Relaxed structures: SnGe6

In SnGe6, one Sn atom in 4 was replaced by Al or Si. All runs used one cell of 28 atoms, in which the atoms and the lattice relaxed.

SnGe6 (P-1), relaxed in PBEsol (our DFT code):
{"group": "P-1", "cell": {"a": 4.1, "b": 9.166, "c": 10.063, "alpha": 111.47, "beta": 90.06, "gamma": 102.78}, "sites": [["Ge", "2i", 0.0033, 0.0061, 0.3796], ["Ge", "2i", 0.1395, 0.2782, 0.7941], ["Ge", "2i", 0.1539, 0.3082, 0.0481], ["Ge", "2i", 0.2824, 0.5655, 0.4763], ["Ge", "2i", 0.2906, 0.5804, 0.2354], ["Ge", "2i", 0.4251, 0.8492, 0.6444], ["Sn", "2i", 0.4201, 0.8417, 0.9023]]}

SnGe6 (P-1), relaxed in LDA (CP2K):
{"group": "P-1", "cell": {"a": 4.046, "b": 9.023, "c": 9.897, "alpha": 111.46, "beta": 90.02, "gamma": 102.95}, "sites": [["Ge", "2i", 0.0029, 0.0058, 0.3794], ["Ge", "2i", 0.1396, 0.279, 0.7946], ["Ge", "2i", 0.1536, 0.3067, 0.0486], ["Ge", "2i", 0.2828, 0.5658, 0.4766], ["Ge", "2i", 0.29, 0.5802, 0.2352], ["Ge", "2i", 0.425, 0.8498, 0.6452], ["Sn", "2i", 0.4207, 0.8421, 0.9031]]}

Al substituting for Sn in SnGe6 (P-1), 1 in 4, relaxed in PBEsol (our DFT code):
28
Lattice="0.0007 -8.094 0.001 8.956 -2.0243 -0.0124 5.1715 2.0218 9.2637" pbc="T T T"
Ge 2.531 -7.985 0.457
Ge 2.531 -4.155 0.458
Al 1.047 -6.07 0.939
Sn 1.078 -2.024 0.899
Ge 5.694 -6.071 1.906
Ge 5.689 -2.026 1.893
Ge 4.287 -8.095 2.16
Ge 4.286 -4.05 2.16
Ge 9.001 -8.096 3.183
Ge 8.951 -4.047 3.272
Ge 7.593 -6.096 3.504
Ge 7.587 -2.001 3.5
Ge 3.261 -4.055 4.415
Ge 3.26 0.006 4.411
Ge 10.837 -8.096 4.823
Ge 10.862 -4.049 4.825
Ge 6.551 -6.066 5.738
Ge 6.557 -2.03 5.739
Ge 5.152 -4.047 5.988
Ge 5.165 -0.003 5.968
Ge 9.82 -4.051 7.065
Ge 9.818 0.003 7.076
Ge 8.42 -6.071 7.373
Ge 8.429 -2.025 7.376
Sn 13.206 -6.069 8.439
Sn 13.085 -2.029 8.361
Ge 11.545 -4.089 8.803
Ge 11.553 0.035 8.798

Al substituting for Sn in SnGe6 (P-1), 1 in 4, relaxed in LDA (CP2K):
28
Lattice="0.0002 -7.979 0.0007 8.8211 -1.9949 -0.0099 5.0964 1.9938 9.134" pbc="T T T"
Ge 2.489 -7.875 0.455
Ge 2.489 -4.091 0.455
Al 1.017 -5.983 0.919
Sn 1.051 -1.994 0.882
Ge 5.609 -5.983 1.875
Ge 5.604 -1.997 1.864
Ge 4.223 -7.979 2.13
Ge 4.221 -3.991 2.13
Ge 8.863 -7.981 3.141
Ge 8.818 -3.989 3.224
Ge 7.476 -6.007 3.457
Ge 7.47 -1.974 3.453
Ge 3.216 -3.997 4.356
Ge 3.216 0.007 4.353
Ge 10.674 -7.98 4.756
Ge 10.699 -3.99 4.758
Ge 6.456 -5.978 5.662
Ge 6.46 -2.001 5.662
Ge 5.075 -3.989 5.909
Ge 5.09 -0.002 5.891
Ge 9.679 -3.992 6.97
Ge 9.676 0.003 6.98
Ge 8.299 -5.984 7.274
Ge 8.306 -1.996 7.276
Sn 12.895 -1.999 8.249
Sn 13.002 -5.984 8.32
Ge 11.384 -4.025 8.676
Ge 11.389 0.031 8.672

Si substituting for Sn in SnGe6 (P-1), 1 in 4, relaxed in PBEsol (our DFT code):
28
Lattice="-0.0017 -8.1569 -0.0008 8.8662 -2.0373 0.0017 5.1357 2.0413 9.2543" pbc="T T T"
Ge 2.441 -8.041 0.479
Ge 2.445 -4.193 0.491
Si 1.062 -6.118 0.905
Sn 1.035 -2.037 0.901
Ge 5.629 -6.117 1.905
Ge 5.575 -2.036 1.875
Ge 4.226 -8.129 2.169
Ge 4.231 -4.102 2.185
Ge 8.941 -8.162 3.128
Ge 8.858 -4.07 3.284
Ge 7.535 -6.14 3.472
Ge 7.5 -2.013 3.456
Ge 3.235 -4.083 4.445
Ge 3.234 0.006 4.422
Ge 10.73 -8.157 4.835
Ge 10.757 -4.072 4.844
Ge 6.517 -6.13 5.715
Ge 6.539 -2.024 5.726
Ge 5.165 -4.073 5.978
Ge 5.137 -0.003 5.969
Ge 9.753 -4.094 7.089
Ge 9.706 0.02 7.104
Ge 8.337 -6.091 7.381
Ge 8.376 -2.061 7.4
Sn 13.113 -6.115 8.448
Sn 12.949 -2.036 8.355
Ge 11.491 -4.112 8.817
Ge 11.484 0.041 8.797

Si substituting for Sn in SnGe6 (P-1), 1 in 4, relaxed in LDA (CP2K):
28
Lattice="-0.0019 -8.0384 -0.0005 8.7235 -2.0075 0.0018 5.0532 2.0114 9.1089" pbc="T T T"
Ge 2.397 -7.932 0.473
Ge 2.402 -4.123 0.484
Si 1.04 -6.029 0.886
Sn 1.013 -2.008 0.881
Ge 5.487 -2.006 1.843
Ge 5.534 -6.029 1.87
Ge 4.158 -8.014 2.135
Ge 4.165 -4.041 2.149
Ge 8.791 -8.041 3.083
Ge 8.715 -4.012 3.225
Ge 7.407 -6.049 3.419
Ge 7.379 -1.986 3.405
Ge 3.185 -4.022 4.375
Ge 3.184 0.004 4.355
Ge 10.56 -8.038 4.757
Ge 10.582 -4.014 4.766
Ge 6.412 -6.041 5.629
Ge 6.433 -1.994 5.639
Ge 5.082 -4.014 5.89
Ge 5.055 -0.002 5.883
Ge 9.597 -4.034 6.978
Ge 9.556 0.02 6.992
Ge 8.208 -6.004 7.267
Ge 8.245 -2.029 7.284
Sn 12.744 -2.008 8.23
Sn 12.891 -6.026 8.315
Ge 11.315 -4.048 8.674
Ge 11.311 0.034 8.656
